Relaxed structures: Y6NiSb2

One point defect at a time was put into Y6NiSb2: Y vacancy (11-fold site); Y interstitial. The perfect cell has 27 atoms. Its lattice was held, and the atoms relaxed.

Y6NiSb2 (P-62m), spin-polarized, relaxed in PBEsol:
{"group": "P-62m", "cell": {"a": 8.205, "c": 3.989}, "sites": [["Ni", "1a", 0, 0, 0], ["Sb", "2d", "1/3", "2/3", 0.5], ["Y", "3f", 0, 0.4038, 0], ["Y", "3g", 0, 0.761, 0.5]]}

Y6NiSb2 (P-62m), spin-polarized, relaxed in r2SCAN (doubtful):
{"group": "P-62m", "cell": {"a": 8.297, "c": 4.091}, "sites": [["Ni", "1a", 0, 0, 0], ["Sb", "2d", "1/3", "2/3", 0.5], ["Y", "3f", 0, 0.4059, 0], ["Y", "3g", 0, 0.7625, 0.5]]}

A neutral Y vacancy (11-fold site) in Y6NiSb2 (P-62m), 27-atom cell, spin-polarized, relaxed in PBEsol:
26
Lattice="4.1026 -7.1059 -3.9886 -8.2052 0 -3.9886 4.1026 7.1059 -3.9886" pbc="T T T"
Y -1.9 0 -9.858
Ni 7.843 0 -8.066
Y -1.589 -2.817 -7.995
Ni 0.203 0 -8.026
Y -1.589 2.817 -7.995
Y 3.285 0 -7.886
Y -3.059 -5.44 -6.144
Y -3.059 5.44 -6.144
Sb 0.005 -4.692 -5.976
Sb -4.067 -2.428 -6.033
Sb -4.067 2.428 -6.033
Sb 0.005 4.692 -5.976
Sb 4.112 -2.38 -5.94
Y 0.965 -1.657 -5.863
Y -2.028 0 -5.941
Y 0.965 1.657 -5.863
Sb 4.112 2.38 -5.94
Y 2.442 -4.302 -3.982
Y -1.664 -2.984 -3.986
Y 3.382 0 -4.015
Y -1.664 2.984 -3.986
Y 2.442 4.302 -3.982
Ni -0.065 0 -3.909
Y -2.117 0 -2.152
Y 0.998 -1.677 -1.947
Y 0.998 1.677 -1.947

A neutral Y vacancy (11-fold site) in Y6NiSb2 (P-62m), 27-atom cell, spin-polarized, relaxed in r2SCAN (doubtful):
26
Lattice="4.1486 -7.1856 -4.0913 -8.2973 0 -4.0913 4.1486 7.1856 -4.0913" pbc="T T T"
Y -1.97 0 -10.21
Ni 7.991 0 -8.264
Y -1.613 -2.826 -8.178
Ni 0.002 0 -8.172
Y 3.352 0 -8.162
Y -1.613 2.826 -8.178
Y -3.09 -5.524 -6.292
Y -3.09 5.524 -6.292
Sb 0.02 -4.741 -6.148
Sb -4.117 -2.467 -6.138
Sb 4.165 -2.393 -6.121
Sb 4.165 2.393 -6.121
Sb -4.117 2.467 -6.138
Sb 0.02 4.741 -6.148
Y 0.972 -1.69 -6.049
Y -2.062 0 -6.019
Y 0.972 1.69 -6.049
Y 2.477 -4.301 -4.096
Y -1.668 -3.013 -4.091
Y 3.42 0 -4.087
Y -1.668 3.013 -4.091
Y 2.477 4.301 -4.096
Ni -0.048 0 -4.031
Y -2.097 0 -2.181
Y 1.031 -1.687 -1.991
Y 1.031 1.687 -1.991

A neutral Y interstitial in Y6NiSb2 (P-62m), 27-atom cell, spin-polarized, relaxed in PBEsol:
28
Lattice="4.1026 -7.1059 -3.9886 -8.2052 0 -3.9886 4.1026 7.1059 -3.9886" pbc="T T T"
Ni -0.095 0.163 -11.815
Y 0.955 -1.607 -9.985
Ni -0.092 0.145 -8.134
Y -1.691 -2.833 -8
Y 3.351 0.1 -7.993
Y -1.658 2.942 -7.955
Y 1.033 -1.626 -6.434
Y -2.133 0.072 -6.372
Y 1.031 1.842 -6.338
Y -3.064 -5.31 -5.987
Sb -4.13 -2.317 -5.992
Sb 4.096 -2.313 -6.003
Y 6.13 0.069 -5.986
Sb -4.102 2.473 -6.004
Sb 4.121 2.511 -6.024
Sb -0.005 -4.566 -5.903
Sb -0.084 4.806 -5.947
Y 2.51 -4.144 -3.982
Y -1.834 -2.733 -3.989
Ni 0.715 -2.369 -3.973
Y 3.153 0.021 -4.029
Y -0.102 0.16 -3.999
Y -1.689 2.917 -4.016
Y 2.321 4.12 -3.97
Y -4.639 0.1 -3.935
Y -2.106 0.059 -1.617
Y 1.07 1.818 -1.644
Y 1.039 -1.605 -1.527

A neutral Y interstitial in Y6NiSb2 (P-62m), 27-atom cell, spin-polarized, relaxed in r2SCAN (doubtful):
28
Lattice="4.1486 -7.1856 -4.0913 -8.2973 0 -4.0913 4.1486 7.1856 -4.0913" pbc="T T T"
Ni -0.066 0.165 -12.136
Y 0.969 -1.63 -10.252
Y -2.051 0.087 -10.237
Y 1.016 1.806 -10.226
Ni -0.049 0.099 -8.314
Y -1.708 -2.862 -8.198
Y 3.379 0.107 -8.18
Y -1.702 3.012 -8.193
Y 1.036 -1.665 -6.536
Y -2.124 0.097 -6.514
Y 1.009 1.864 -6.466
Sb -4.185 -2.306 -6.166
Sb 4.154 -2.326 -6.156
Sb -4.157 2.494 -6.152
Sb 4.148 2.551 -6.2
Sb -0.004 -4.644 -6.067
Sb -0.069 4.877 -6.102
Y 2.546 -4.162 -4.08
Y -1.893 -2.762 -4.12
Y 3.221 0.048 -4.137
Y -0.075 0.119 -4.096
Y -1.694 2.943 -4.115
Y 2.341 4.169 -4.068
Ni 0.663 -2.487 -4.043
Y -4.704 0.112 -4.045
Y -2.095 0.07 -1.679
Y 1.057 1.844 -1.714
Y 1.036 -1.625 -1.598
